Crystal record: InB4AlN6 (P3m1)

InB4AlN6 was modelled from InGa4AlN6 (P3m1; itself made from GaN by substitution) by replacing Ga by B.

How was it computed?
VASP relaxed the cell in PBEsol, with PBE PAW potentials (B, N, Al, In_d), a 520 eV cutoff, Gaussian smearing of 0.1 eV. A copy was also relaxed with the machine-learned potential PET-OMat-S.

Computing times, on virtual CPUs of a shared server
Method | k-points | One run
PBEsol (VASP) | 13×13×2 | 2.5 min on 1 CPU
r2SCAN (VASP) | 13×13×2 | 6.1 min on 1 CPU
PET-OMat-S | n/a | under 1 s on 1 CPU
One run is the wall time to compute the 12-atom cell from scratch, at fixed geometry with those k-points, plus any analysis of its bands, orbitals and charges, which differs between methods.

The density of states is a broadened average over interpolated bands, and can be 20% or more from the value at the Fermi level itself.

Where are the atoms?
The crystal is trigonal (P3m1). Its primitive cell in POSCAR format:
InB4AlN6
1.0
0 1.3937 -2.4139
0 1.3937 2.4139
14.2578 0 0
N Al B In
6 1 4 1
Direct
0 0 0.694
0.6667 0.3333 0.8394
0 0 0.4022
0.6667 0.3333 0.5481
0 0 0.0259
0.6667 0.3333 0.2601
0.6667 0.3333 0.9722
0 0 0.8027
0.6667 0.3333 0.6565
0 0 0.5104
0.6667 0.3333 0.3645
0 0 0.174

What does the calculation predict?
Formation energy (eV/atom): PBEsol gives −0.622, PET-OMat-S gives −0.518
Volume per atom (Å³): PBEsol gives 7.99, PET-OMat-S gives 8.16
Bulk modulus (GPa): PET-OMat-S gives 241
Density of states within 0.4 eV of E_F (states/eV per atom): PBEsol gives 0.08

It has no band gap in PBEsol, and the states at the Fermi level are mainly N p. Local-orbital PBEsol in the program SIESTA disagrees on the formation energy, giving −0.811 eV/atom.

What is known of its stability?
At 0 K, PET-OMat-S finds no imaginary vibration in a supercell of 48 atoms.